Monoclinic MgV2C4O12 from first principles

The starting structure is Materials Project mp-2228787.

Method
VASP relaxed the atoms and the lattice in PBE+U, with PBE PAW potentials (C, O, Mg, V_pv), a 520 eV cutoff, Gaussian smearing of 0.05 eV, U = 3.25 eV on V d and 4×4×4 k-points along the computed cell's own vectors. r2SCAN was run once at that geometry, with no U, from the same starting spins. The spins are collinear and spin–orbit coupling is left out, so no moment has an orbital part. An atom's moment is the part within a sphere round it, so the atoms' moments needn't add up to the cell's. In a test, such moments on V to Ni lay typically 0.2 to 0.4 μB from measured ordered moments. In a test, a search of spin orders like the one below ended with antiparallel spins for three in four known antiferromagnets, and with parallel ones for seven in eight ferromagnets.

Computing times, on virtual CPUs of a shared Intel Xeon server
Method | k-points | Work | Runs | Total CPU time
PBE+U (VASP) | 4×4×4 | 1 cell of 19 atoms, relaxed | 5 | 73 min
r2SCAN (VASP) | 4×4×4 | 1 cell of 19 atoms, fixed geometry | 1 | 50 min
A total includes any relaxation, mostly from another method's geometry, and further runs for band edges, spin states, other properties or references, whose cells and meshes can differ.

The PBE+U formation energy is against the pure elements, each relaxed by the same method but with no U on V. It includes the fitted corrections of Wang et al. (2021) that the Materials Project uses: −0.687 eV for each O and −1.700 eV for each V. In a test on known compounds, such values lay typically 0.05 eV per atom from measured enthalpies, and over 0.18 in one case of ten. It doesn't show whether the crystal is stable against other compounds.

Structure
The crystal is monoclinic, C2 (No. 5), with a = 8.789 Å, b = 8.623 Å, c = 5.874 Å, β = 109.7°. These and the sites are of the conventional cell, and the computed one has 19 atoms.

Element | Site | Position | Spin moment in PBE+U (μB) | Spin moment in r2SCAN (μB)
C | 4c | 0.2805, 0.4065, 0.5167 | 0.01 | 0.02
C | 4c | 0.2883, 0.5937, 0.0392 | 0.01 | 0.02
O | 4c | 0.1159, 0.2123, 0.8710 | 0.00 | 0.00
O | 4c | 0.3424, 0.4573, 0.0430 | 0.00 | 0.00
O | 4c | 0.1658, 0.0434, 0.4894 | −0.01 | −0.02
O | 4c | 0.1299, 0.3733, 0.3825 | −0.01 | 0.00
O | 4c | 0.3676, 0.1112, 0.0440 | −0.01 | −0.01
O | 4c | 0.1340, 0.7991, 0.3484 | −0.01 | −0.01
Mg | 2a | 0, 0.4029, 0 | 0.00 | 0.00
V | 2b | 0, 0.1965, 1/2 | 1.90 | 1.87
V | 2a | 0, 0.8037, 0 | 1.89 | 1.85

Results
Property | Method and value
Net spin moment of the 19-atom cell | PBE+U gives 4.00 μB, r2SCAN gives 4.00 μB
Formation energy | PBE+U gives −2.130 eV/atom
Volume | PBE+U gives 11.03 Å³ per atom

In PBE+U the state given has parallel spins, and a gap at the computed k-points. Its spins started with sizes of 3 μB on V. The crystal was first relaxed from a start with parallel spins, and one other pattern of signs was then tried at that geometry. The first state is the one given. The other had antiparallel spins that cancel, and lay within 1 meV per atom of V of it, above or below. So small a difference leaves the true order open. The relaxation kept the symmetry of the atoms and their starting spins. Any distortions of under 0.02 Å were then averaged out.